Relaxed structures: NbWMo2S8

Biaxial strain was applied to NbWMo2S8 in the (010) plane. Positive strain is tensile. Indices refer to the conventional cell of the ordered crystal (Imm2). On the hexagonal axes of the simpler crystal in which Nb and W aren't told apart, (010) is of the type {0001}. The atoms and the rest of the lattice relaxed, so that the only stress is the imposed one.

NbWMo2S8 (Imm2), -1.5% biaxial strain in the (010) plane, relaxed in PBE+D3(BJ) (VASP):
{"group": "Imm2", "cell": {"a": 3.141, "b": 23.991, "c": 5.448}, "sites": [["Mo", "4d", 0, 0.25, 0.3335], ["Nb", "2b", 0, 0.5, 0.6704], ["S", "4d", 0, 0.0672, 0.337], ["S", "4d", 0, 0.1848, 0.6667], ["S", "4d", 0, 0.3152, 0.6669], ["S", "4d", 0, 0.4343, 0.3291], ["W", "2a", 0, 0, 0.663]]}

NbWMo2S8 (Imm2), +1.5% biaxial strain in the (010) plane, relaxed in PBE+D3(BJ) (VASP):
{"group": "Imm2", "cell": {"a": 3.237, "b": 23.8, "c": 5.614}, "sites": [["Mo", "4d", 0, 0.25, 0.6667], ["Nb", "2b", 0, 0.5, 0.3292], ["S", "4d", 0, 0.0662, 0.6618], ["S", "4d", 0, 0.1856, 0.3336], ["S", "4d", 0, 0.3144, 0.3334], ["S", "4d", 0, 0.4352, 0.6714], ["W", "2a", 0, 0, 0.3369]]}

NbWMo2S8 (Imm2), +3% biaxial strain in the (010) plane, relaxed in PBE+D3(BJ) (VASP):
{"group": "Imm2", "cell": {"a": 3.285, "b": 23.712, "c": 5.696}, "sites": [["Mo", "4d", 0, 0.25, 0.6666], ["Nb", "2b", 0, 0.5, 0.3294], ["S", "4d", 0, 0.0656, 0.6614], ["S", "4d", 0, 0.1859, 0.3334], ["S", "4d", 0, 0.314, 0.3334], ["S", "4d", 0, 0.4357, 0.6721], ["W", "2a", 0, 0, 0.3369]]}

NbWMo2S8 (Imm2), +3% biaxial strain in the (010) plane, other dimensions held, relaxed in PBE+D3(BJ) (VASP):
{"group": "Imm2", "cell": {"a": 3.285, "b": 23.893, "c": 5.696}, "sites": [["Mo", "4d", 0, 0.25, 0.6667], ["Nb", "2b", 0, 0.5, 0.3293], ["S", "4d", 0, 0.0652, 0.6614], ["S", "4d", 0, 0.1864, 0.3335], ["S", "4d", 0, 0.3136, 0.3334], ["S", "4d", 0, 0.4361, 0.672], ["W", "2a", 0, 0, 0.3369]]}
